Orthorhombic AuCu2Cl3 from first principles

The starting structure is that of CuCl (P6_3mc), with 1/3 of the Cu replaced by Au in one ordered arrangement.

The geometry is from PBEsol (GPAW, 550 eV cutoff) under symmetry constraints. Single-point runs followed with PBEsol+U (VASP; U = 5.2 eV on Cu d). Values from the machine-learned potential SevenNet-0 follow a separate relaxation.

Computing times, on virtual CPUs of a shared server
Method | k-points | One run
PBEsol (GPAW) | 7×5×7 | 3.2 min on 8 CPUs
PBEsol+U (VASP) | 7×5×7 | not given
SevenNet-0 | n/a | 1 s on 1 CPU
One run is the wall time to compute the 12-atom cell from scratch, at fixed geometry with those k-points, plus any analysis of its bands, orbitals and charges, which differs between methods.

A machine-learned potential finds that this structure, once disturbed, distorts and gains at least 47 meV per atom.

Band gap (eV): PBEsol gives 0.32, PBEsol+U gives 0.72
Formation energy (eV/atom): PBEsol gives −0.276, SevenNet-0 gives −0.321
Volume per atom (Å³): PBEsol gives 19.51, SevenNet-0 gives 21.18
Harmonic-mean electron mass (m_e): PBEsol gives 0.492, PBEsol+U gives 0.345
Harmonic-mean hole mass (m_e): PBEsol gives 1.77, PBEsol+U gives 1.06

In PBEsol the gap is indirect; the valence edge is mainly Cu d. Local-orbital revPBE+D3 in the program SIESTA has no result, as its relaxation didn't settle in 14 steps.

At 0 K, SevenNet-0 finds it unstable, with imaginary vibration at the zone centre (down to 83i cm⁻¹).

data_AuCu2Cl3
_symmetry_space_group_name_H-M 'Cmc21'
_symmetry_Int_Tables_number 36
_cell_length_a 3.829
_cell_length_b 21.1
_cell_length_c 5.796
_cell_angle_alpha 90
_cell_angle_beta 90
_cell_angle_gamma 90
loop_
_atom_site_label
_atom_site_fract_x
_atom_site_fract_y
_atom_site_fract_z
Cl1 0 0.2618 0.0205
Cl2 0 0.1 0.4634
Cl3 0 0.4008 0.4563
Cu1 0 0.2943 0.4215
Cu2 0 0.6471 0.3112
Au1 0 0.0122 0.9521